Relaxed structures: InGaAl2O6

In InGaAl2O6, one Al atom in 8 (site 2 of 2) was replaced by Cd or Sn. All runs used one cell of 40 atoms, in which the atoms and the lattice relaxed.

Cd substituting for Al (site 2 of 2) in InGaAl2O6 (R3), 1 in 8, spin-polarized, relaxed in PBE (VASP):
{"group": "R3", "cell": {"a": 10.241, "c": 13.913}, "sites": [["Al", "3a", 0, 0, 0.3471], ["Al", "9b", 0.1646, 0.3337, 0.9868], ["Al", "9b", 0.1694, 0.8257, 0.68], ["Cd", "3a", 0, 0, 0.6403], ["Ga", "3a", 0, 0, 0.1396], ["Ga", "9b", 0.0052, 0.4994, 0.133], ["In", "3a", 0, 0, 0.8574], ["In", "9b", 0.0066, 0.5071, 0.8645], ["O", "9b", 0.0054, 0.3456, 0.7413], ["O", "9b", 0.0063, 0.8322, 0.7506], ["O", "9b", 0.0116, 0.8344, 0.0802], ["O", "9b", 0.0259, 0.6729, 0.5949], ["O", "9b", 0.0404, 0.2102, 0.5787], ["O", "9b", 0.1536, 0.4809, 0.5926], ["O", "9b", 0.1555, 0.0206, 0.2565], ["O", "9b", 0.174, 0.6823, 0.0794]]}

Sn substituting for Al (site 2 of 2) in InGaAl2O6 (R3), 1 in 8, relaxed in PBE (VASP):
{"group": "R3", "cell": {"a": 10.254, "c": 13.922}, "sites": [["Al", "3a", 0, 0, 0.347], ["Al", "9b", 0.1668, 0.335, 0.9861], ["Al", "9b", 0.1723, 0.8276, 0.6799], ["Ga", "3a", 0, 0, 0.14], ["Ga", "9b", 0.0027, 0.4983, 0.1357], ["In", "3a", 0, 0, 0.8701], ["In", "9b", 0.0074, 0.5081, 0.8638], ["O", "9b", 0.0045, 0.3467, 0.7425], ["O", "9b", 0.0071, 0.8394, 0.7469], ["O", "9b", 0.0101, 0.834, 0.078], ["O", "9b", 0.0307, 0.6761, 0.5917], ["O", "9b", 0.0338, 0.1938, 0.5827], ["O", "9b", 0.147, 0.4732, 0.59], ["O", "9b", 0.1554, 0.0216, 0.2557], ["O", "9b", 0.171, 0.6798, 0.078], ["Sn", "3a", 0, 0, 0.6498]]}
